Crystal record: NaAsSe2 (Cm)

This crystal was derived from LiAsSe2 (Cc) by replacing Li by Na.

VASP relaxed the cell in PBEsol, with PBE PAW potentials (Na_pv, As, Se), a 520 eV cutoff, Gaussian smearing of 0.02 eV. That geometry also served for G0W0@PBE (VASP). A copy was also relaxed with the machine-learned potential PET-OMAD-S.

Computing times, on virtual CPUs of a shared Intel Xeon server
Method | k-points | One run
PBEsol (VASP) | 8×8×6 | not given
MS2 (GPAW) | 8×8×6 | 81 s on 2 CPUs
HSE06@PBE (GPAW) | 5×5×3 | 79 s on 2 CPUs
G0W0@PBE (VASP) | 4×4×3 | not given
PET-OMAD-S | n/a | under 1 s on 1 CPU
One run is the wall time to compute the 4-atom cell from scratch, at fixed geometry with those k-points, plus any analysis of its bands, orbitals and charges, which differs between methods.

A machine-learned potential finds that this structure, once disturbed, distorts and gains at least 35 meV per atom. The G0W0@PBE k-mesh misses a band edge, which was reached by a step of 0.42 eV along the PBEsol bands.

The crystal is monoclinic, Cm (No. 8), with a = 5.739 Å, b = 5.586 Å, c = 6.070 Å, β = 94.8°. Its sites are Na 2a (0.752, 0, 0.004); As 2a (0.192, 0, 0.577); Se 2a (0.761, 0, 0.496), 2a (0.249, 0, 0.961). Na has 6 Se at 2.81 to 3.09 Å; As has 4 Se at 2.33 to 2.87 Å.

At 0 K, PBEsol finds no imaginary vibration at the zone centre, though PET-OMAD-S finds it unstable, with imaginary vibration at the zone centre (down to 46i cm⁻¹).

Property | Method and value
Band gap (eV) | PBEsol gives 0.67, G0W0@PBE gives 1.21
Formation energy (eV/atom) | PBEsol gives −0.489, PET-OMAD-S gives −0.486
Volume per atom (Å³) | PBEsol gives 24.24, PET-OMAD-S gives 24.12
Harmonic-mean electron mass (m_e) | PBEsol gives 0.129

In PBEsol the gap is nearly direct; the valence edge is mainly Se p; the conduction edge is mainly As p.

A sample of this composition has been made, with a cell that fits Pc (He et al., 2021).